Relaxed structures: Ga6Al2AsSb7

One point defect at a time was put into Ga6Al2AsSb7: As-on-Al antisite (site 1 of 2); Al vacancy (site 2 of 2); Ga vacancy (site 5 of 6). The perfect cell has 48 atoms. Its lattice was held, and the atoms relaxed.

Ga6Al2AsSb7 (P3m1), relaxed in r2SCAN:
{"group": "P3m1", "cell": {"a": 4.296, "c": 28.291}, "sites": [["Al", "1a", 0, 0, 0.1204], ["Al", "1a", 0, 0, 0.3744], ["As", "1a", 0, 0, 0.9683], ["Ga", "1a", 0, 0, 0.6281], ["Ga", "1a", 0, 0, 0.881], ["Ga", "1b", "1/3", "2/3", 0.2477], ["Ga", "1b", "1/3", "2/3", 0.5018], ["Ga", "1b", "1/3", "2/3", 0.7545], ["Ga", "1b", "1/3", "2/3", 0.9933], ["Sb", "1a", 0, 0, 0.2153], ["Sb", "1a", 0, 0, 0.4693], ["Sb", "1a", 0, 0, 0.722], ["Sb", "1b", "1/3", "2/3", 0.0879], ["Sb", "1b", "1/3", "2/3", 0.3418], ["Sb", "1b", "1/3", "2/3", 0.5957], ["Sb", "1b", "1/3", "2/3", 0.8482]]}

Ga6Al2AsSb7 (P3m1), relaxed in PBEsol:
{"group": "P3m1", "cell": {"a": 4.282, "c": 28.17}, "sites": [["Al", "1a", 0, 0, 0.6255], ["Al", "1a", 0, 0, 0.8796], ["As", "1a", 0, 0, 0.0315], ["Ga", "1a", 0, 0, 0.1191], ["Ga", "1a", 0, 0, 0.3719], ["Ga", "1c", "2/3", "1/3", 0.0069], ["Ga", "1c", "2/3", "1/3", 0.2455], ["Ga", "1c", "2/3", "1/3", 0.4982], ["Ga", "1c", "2/3", "1/3", 0.7523], ["Sb", "1a", 0, 0, 0.278], ["Sb", "1a", 0, 0, 0.5306], ["Sb", "1a", 0, 0, 0.7847], ["Sb", "1c", "2/3", "1/3", 0.1517], ["Sb", "1c", "2/3", "1/3", 0.4042], ["Sb", "1c", "2/3", "1/3", 0.6583], ["Sb", "1c", "2/3", "1/3", 0.9122]]}

A neutral As-on-Al antisite (site 1 of 2) in Ga6Al2AsSb7 (P3m1), 48-atom cell, spin-polarized, relaxed in r2SCAN:
{"group": "P31m", "cell": {"a": 7.441, "c": 28.291}, "sites": [["Al", "1a", 0, 0, 0.375], ["Al", "2b", "1/3", "2/3", 0.1215], ["Al", "2b", "1/3", "2/3", 0.3761], ["As", "1a", 0, 0, 0.1204], ["As", "1a", 0, 0, 0.9675], ["As", "2b", "1/3", "2/3", 0.9668], ["Ga", "1a", 0, 0, 0.6281], ["Ga", "1a", 0, 0, 0.8798], ["Ga", "2b", "1/3", "2/3", 0.6279], ["Ga", "2b", "1/3", "2/3", 0.8793], ["Ga", "3c", 0, 0.6641, 0.2495], ["Ga", "3c", 0, 0.6655, 0.9911], ["Ga", "3c", 0, 0.6667, 0.7536], ["Ga", "3c", 0, 0.6672, 0.5024], ["Sb", "1a", 0, 0, 0.2204], ["Sb", "1a", 0, 0, 0.4697], ["Sb", "1a", 0, 0, 0.7218], ["Sb", "2b", "1/3", "2/3", 0.2161], ["Sb", "2b", "1/3", "2/3", 0.4705], ["Sb", "2b", "1/3", "2/3", 0.7217], ["Sb", "3c", 0, 0.6558, 0.0855], ["Sb", "3c", 0, 0.6652, 0.3433], ["Sb", "3c", 0, 0.6669, 0.5961], ["Sb", "3c", 0, 0.667, 0.8474]]}

A neutral As-on-Al antisite (site 1 of 2) in Ga6Al2AsSb7 (P3m1), 48-atom cell, spin-polarized, relaxed in PBEsol:
{"group": "P31m", "cell": {"a": 7.416, "c": 28.17}, "sites": [["Al", "1a", 0, 0, 0.3749], ["Al", "2b", "1/3", "2/3", 0.1215], ["Al", "2b", "1/3", "2/3", 0.3761], ["As", "1a", 0, 0, 0.1204], ["As", "1a", 0, 0, 0.9677], ["As", "2b", "1/3", "2/3", 0.9671], ["Ga", "1a", 0, 0, 0.6281], ["Ga", "1a", 0, 0, 0.8798], ["Ga", "2b", "1/3", "2/3", 0.6279], ["Ga", "2b", "1/3", "2/3", 0.8794], ["Ga", "3c", 0, 0.6641, 0.2493], ["Ga", "3c", 0, 0.6657, 0.9909], ["Ga", "3c", 0, 0.6667, 0.7537], ["Ga", "3c", 0, 0.6673, 0.5024], ["Sb", "1a", 0, 0, 0.2201], ["Sb", "1a", 0, 0, 0.4697], ["Sb", "1a", 0, 0, 0.7219], ["Sb", "2b", "1/3", "2/3", 0.2162], ["Sb", "2b", "1/3", "2/3", 0.4706], ["Sb", "2b", "1/3", "2/3", 0.7218], ["Sb", "3c", 0, 0.6566, 0.0854], ["Sb", "3c", 0, 0.6653, 0.3432], ["Sb", "3c", 0, 0.667, 0.5962], ["Sb", "3c", 0, 0.667, 0.8475]]}

A neutral Al vacancy (site 2 of 2) in Ga6Al2AsSb7 (P3m1), 48-atom cell, spin-polarized, relaxed in r2SCAN:
{"group": "P31m", "cell": {"a": 7.441, "c": 28.291}, "sites": [["Al", "1a", 0, 0, 0.1207], ["Al", "2b", "1/3", "2/3", 0.1223], ["Al", "2b", "1/3", "2/3", 0.373], ["As", "1a", 0, 0, 0.9689], ["As", "2b", "1/3", "2/3", 0.9687], ["Ga", "1a", 0, 0, 0.6275], ["Ga", "1a", 0, 0, 0.8816], ["Ga", "2b", "1/3", "2/3", 0.6269], ["Ga", "2b", "1/3", "2/3", 0.8814], ["Ga", "3c", 0, 0.6661, 0.9941], ["Ga", "3c", 0, 0.6665, 0.7543], ["Ga", "3c", 0, 0.6689, 0.2512], ["Ga", "3c", 0, 0.681, 0.4996], ["Sb", "1a", 0, 0, 0.215], ["Sb", "1a", 0, 0, 0.4575], ["Sb", "1a", 0, 0, 0.7216], ["Sb", "2b", "1/3", "2/3", 0.2174], ["Sb", "2b", "1/3", "2/3", 0.4685], ["Sb", "2b", "1/3", "2/3", 0.7213], ["Sb", "3c", 0, 0.6656, 0.0886], ["Sb", "3c", 0, 0.6667, 0.8482], ["Sb", "3c", 0, 0.6673, 0.5942], ["Sb", "3c", 0, 0.7017, 0.3441]]}

A neutral Al vacancy (site 2 of 2) in Ga6Al2AsSb7 (P3m1), 48-atom cell, spin-polarized, relaxed in PBEsol:
{"group": "P31m", "cell": {"a": 7.416, "c": 28.17}, "sites": [["Al", "1a", 0, 0, 0.1209], ["Al", "2b", "1/3", "2/3", 0.1237], ["Al", "2b", "1/3", "2/3", 0.372], ["As", "1a", 0, 0, 0.9694], ["As", "2b", "1/3", "2/3", 0.969], ["Ga", "1a", 0, 0, 0.6272], ["Ga", "1a", 0, 0, 0.8816], ["Ga", "2b", "1/3", "2/3", 0.6259], ["Ga", "2b", "1/3", "2/3", 0.8814], ["Ga", "3c", 0, 0.6658, 0.9942], ["Ga", "3c", 0, 0.6661, 0.7539], ["Ga", "3c", 0, 0.6708, 0.2529], ["Ga", "3c", 0, 0.683, 0.4984], ["Sb", "1a", 0, 0, 0.2151], ["Sb", "1a", 0, 0, 0.4539], ["Sb", "1a", 0, 0, 0.7214], ["Sb", "2b", "1/3", "2/3", 0.2189], ["Sb", "2b", "1/3", "2/3", 0.4677], ["Sb", "2b", "1/3", "2/3", 0.7206], ["Sb", "3c", 0, 0.6647, 0.089], ["Sb", "3c", 0, 0.6667, 0.848], ["Sb", "3c", 0, 0.6682, 0.5932], ["Sb", "3c", 0, 0.7135, 0.346]]}

A neutral Ga vacancy (site 5 of 6) in Ga6Al2AsSb7 (P3m1), 48-atom cell, spin-polarized, relaxed in r2SCAN:
{"group": "P31m", "cell": {"a": 7.441, "c": 28.291}, "sites": [["Al", "1a", 0, 0, 0.1193], ["Al", "1a", 0, 0, 0.3747], ["Al", "2b", "1/3", "2/3", 0.1186], ["Al", "2b", "1/3", "2/3", 0.3745], ["As", "1a", 0, 0, 0.9619], ["As", "2b", "1/3", "2/3", 0.9662], ["Ga", "1a", 0, 0, 0.6284], ["Ga", "2b", "1/3", "2/3", 0.6309], ["Ga", "2b", "1/3", "2/3", 0.8783], ["Ga", "3c", 0, 0.6658, 0.5028], ["Ga", "3c", 0, 0.6664, 0.247], ["Ga", "3c", 0, 0.6706, 0.7581], ["Ga", "3c", 0, 0.6716, 0.9906], ["Sb", "1a", 0, 0, 0.2146], ["Sb", "1a", 0, 0, 0.47], ["Sb", "1a", 0, 0, 0.7216], ["Sb", "2b", "1/3", "2/3", 0.2141], ["Sb", "2b", "1/3", "2/3", 0.4695], ["Sb", "2b", "1/3", "2/3", 0.7251], ["Sb", "3c", 0, 0.6651, 0.5968], ["Sb", "3c", 0, 0.6668, 0.3415], ["Sb", "3c", 0, 0.6677, 0.0863], ["Sb", "3c", 0, 0.7057, 0.8515]]}

A neutral Ga vacancy (site 5 of 6) in Ga6Al2AsSb7 (P3m1), 48-atom cell, spin-polarized, relaxed in PBEsol:
{"group": "P31m", "cell": {"a": 7.416, "c": 28.17}, "sites": [["Al", "1a", 0, 0, 0.1187], ["Al", "1a", 0, 0, 0.375], ["Al", "2b", "1/3", "2/3", 0.1176], ["Al", "2b", "1/3", "2/3", 0.3745], ["As", "1a", 0, 0, 0.9585], ["As", "2b", "1/3", "2/3", 0.9657], ["Ga", "1a", 0, 0, 0.6283], ["Ga", "2b", "1/3", "2/3", 0.6325], ["Ga", "2b", "1/3", "2/3", 0.877], ["Ga", "3c", 0, 0.6654, 0.5033], ["Ga", "3c", 0, 0.6663, 0.2467], ["Ga", "3c", 0, 0.6732, 0.7597], ["Ga", "3c", 0, 0.6735, 0.9889], ["Sb", "1a", 0, 0, 0.2141], ["Sb", "1a", 0, 0, 0.4705], ["Sb", "1a", 0, 0, 0.7215], ["Sb", "2b", "1/3", "2/3", 0.2135], ["Sb", "2b", "1/3", "2/3", 0.4697], ["Sb", "2b", "1/3", "2/3", 0.7269], ["Sb", "3c", 0, 0.6639, 0.5975], ["Sb", "3c", 0, 0.667, 0.3413], ["Sb", "3c", 0, 0.6681, 0.085], ["Sb", "3c", 0, 0.7213, 0.8533]]}
